Relaxed structures: Sb

The outermost plane of Sb on both faces of a (0001) film of Sb was replaced by As, Sn or Bi. The film has 6 atoms in its cell. They relaxed, at the in-plane lattice that an earlier step gave it.

A (0001) film of Sb, about 11 Å thick, relaxed in PBEsol (GPAW):
6
Lattice="4.3267 0 0 -2.1634 3.7471 0 0 0 21.9021" pbc="T T F"
Sb 0 0 6.511
Sb 0 2.498 8.02
Sb 2.163 1.249 10.203
Sb 0 0 11.699
Sb 0 2.498 13.882
Sb 2.163 1.249 15.391

A (0001) film of Sb, about 11 Å thick, with As for the outermost Sb, relaxed in PBEsol (GPAW):
6
Lattice="4.3267 0 0 -2.1634 3.7471 0 0 0 21.9171" pbc="T T F"
As 0 0 6.736
Sb 0 2.498 8.015
Sb 2.163 1.249 10.208
Sb 0 0 11.709
Sb 0 2.498 13.902
As 2.163 1.249 15.181

A (0001) film of Sb, about 11 Å thick, with Sn for the outermost Sb, relaxed in PBEsol (GPAW):
6
Lattice="4.3267 0 0 -2.1634 3.7471 0 0 0 21.9171" pbc="T T F"
Sn 0 0 6.487
Sb 0 2.498 7.954
Sb 2.163 1.249 10.183
Sb 0 0 11.734
Sb 0 2.498 13.963
Sn 2.163 1.249 15.43

A (0001) film of Sb, about 11 Å thick, with Bi for the outermost Sb, relaxed in PBEsol (GPAW):
6
Lattice="4.3267 0 0 -2.1634 3.7471 0 0 0 21.9171" pbc="T T F"
Bi 0 0 6.451
Sb 0 2.498 8.056
Sb 2.163 1.249 10.209
Sb 0 0 11.708
Sb 0 2.498 13.861
Bi 2.163 1.249 15.466
